Crystal record: HfZr2Li3 (I4/mmm)

This crystal was modelled from HfZr2Zn3 (P4/mmm) by rearranging the Zr and Hf atoms into a pattern of space group I4/mmm, then replacing Zn by Li.

How was it computed?
The geometry is from r2SCAN (VASP, 520 eV cutoff) under symmetry constraints. Values from PBEsol (GPAW) and the machine-learned potential PET-OMAD-S follow a separate relaxation.

Computing times, on virtual CPUs of a shared Intel Xeon server
Method | k-points | One run
r2SCAN (VASP) | 7×7×7 | not given
PBEsol (GPAW) | 7×7×7 | 5.9 min on 8 CPUs
PET-OMAD-S | n/a | under 1 s on 1 CPU
One run is the wall time to compute the 12-atom cell from scratch, at fixed geometry with those k-points, plus any analysis of its bands, orbitals and charges, which differs between methods.

The density of states is a broadened average over interpolated bands, and can be 20% or more from the value at the Fermi level itself.

Where are the atoms?
Tetragonal, I4/mmm (No. 139), with a = 4.714 Å, c = 20.152 Å
Li 8g (0, 1/2, 0.0842), 4d (0, 1/2, 1/4)
Zr 2a (0, 0, 0), 2b (0, 0, 1/2), 4e (0, 0, 0.1691)
Hf 4e (0, 0, 0.3331)

What does the calculation predict?
Formation energy (eV/atom): r2SCAN gives 0.417, PBEsol gives 0.415, PET-OMAD-S gives 0.374
Volume per atom (Å³): r2SCAN gives 18.66, PBEsol gives 18.18, PET-OMAD-S gives 17.93
Density of states within 0.4 eV of E_F (states/eV per atom): r2SCAN gives 0.97, PBEsol gives 1.04

It has no band gap in r2SCAN, and the states at the Fermi level are mainly Zr d and Hf d.

What is known of its stability?
At 0 K, PET-OMAD-S finds almost no stiffness against one strain. In r2SCAN it is unstable against its elements.